Trigonal Sr2CaNi9 from first principles

Sr2CaNi9 was built from CaNi3 (R-3m) by replacing 66.7% of the Ca by Sr in an ordered pattern.

The geometry is from r2SCAN (VASP, 450 eV cutoff) under symmetry constraints. Values from PBEsol (VASP) follow a separate relaxation.

Computing times, on virtual CPUs of a shared Intel Xeon server
Method | k-points | One run
r2SCAN (VASP) | 7×7×7 | not given
PBEsol (VASP) | 7×7×7 | not given
PBEsol+DMFT (w2dynamics) | 8×8×8 | 23 min on 16 CPUs
One run is the wall time to compute the 12-atom cell from scratch, at fixed geometry with those k-points, plus any analysis of its bands, orbitals and charges, which differs between methods. DMFT's k-points and times are for primitive cells, which can have fewer atoms, and one run covers its bands and all the iterations of its loop.

In a related crystal, the spin moment per atom still moved on a denser k-mesh. r2SCAN tends to overstate a metal's moments. Bulk Sr2CaNi9 was computed with parallel spins. At its relaxed geometry under PBEsol, one antiparallel start ends about 30 meV per magnetic atom higher, and no other order was tried. That test may not hold for r2SCAN, which finds much larger moments. The k-mesh alone can make changes of about 3% in the density of states, so its trend here is hardly resolved.

{"space_group": "R3m (No. 160, hexagonal axes)", "abc_angstrom": [5.067, 5.067, 24.287], "angles": [90, 90, 120], "sites": [["Sr", "3a", 0, 0, 0.0004], ["Sr", "3a", 0, 0, 0.859], ["Ca", "3a", 0, 0, 0.1397], ["Ni", "3a", 0, 0, 0.4993], ["Ni", "3a", 0, 0, 0.6686], ["Ni", "3a", 0, 0, 0.3317], ["Ni", "9b", 0.1689, 0.3378, 0.2538], ["Ni", "9b", 0.0058, 0.5029, 0.0799]]}

Property | Method and value
Formation energy (eV/atom) | r2SCAN gives −0.010, PBEsol gives −0.046
Spin moment per atom (μB) | r2SCAN gives 0.24, PBEsol gives 0.19
Volume per atom (Å³) | r2SCAN gives 15.00, PBEsol gives 14.62

It has no band gap in r2SCAN, and the states at the Fermi level are mainly Ni d. Dynamical mean-field theory (PBEsol+DMFT in w2dynamics; U = 8.5 eV and J = 0.93 eV on Ni d) describes the paramagnet at 600 K. Such results depend on U and J. The paramagnet is a Fermi liquid. It has a mass enhancement of 2.0 and no large unscreened d moment.

At 0 K, the machine-learned potential SevenNet-l3i5 finds no imaginary vibration in a supercell of 48 atoms. Its r2SCAN energy of mixing from CaNi3 and SrNi3 in the R-3m structure is +4 meV/atom.